Crystal record: SnGeAs2 (I-42d)

SnGeAs2 was derived from SnGeN2 (I-42d; itself made from MgSiN2 by substitution) by replacing N by As.

Method
Structure relaxed by PBEsol in the program VASP. Also run on that structure: LAK (VASP).

Computing times, on virtual CPUs of a shared server
Method | k-points | One run
PBEsol (VASP) | 8×8×8 | 3 min on 2 CPUs
LAK (VASP) | 8×8×8 | 5.2 min on 8 CPUs
One run is the wall time to compute the 8-atom cell from scratch, at fixed geometry with those k-points, plus any analysis of its bands, orbitals and charges, which differs between methods.

A machine-learned potential finds that this structure, once disturbed, distorts and gains at least 113 meV per atom. The density of states is a broadened average over interpolated bands, and can be 20% or more from the value at the Fermi level itself.

Properties
Property | PBEsol | LAK
Formation energy (eV/atom) | 0.139 | n/a
Volume per atom (Å³) | 23.96 | n/a
Density of states at E_F (states/eV per atom) | 0.30 | 0.22

It has no band gap in PBEsol. The machine-learned potential SevenNet-0 has no result, as its cell changes shape by over a third as it relaxes.

Stability
In PBEsol it is unstable against its elements.

Structure
data_SnGeAs2
_symmetry_space_group_name_H-M 'I-42d'
_symmetry_Int_Tables_number 122
_cell_length_a 6.917
_cell_length_b 6.917
_cell_length_c 8.013
_cell_angle_alpha 90
_cell_angle_beta 90
_cell_angle_gamma 90
loop_
_atom_site_label
_atom_site_fract_x
_atom_site_fract_y
_atom_site_fract_z
As1 0.25 0.292 0.375
Ge1 0 0 0
Sn1 0 0 0.5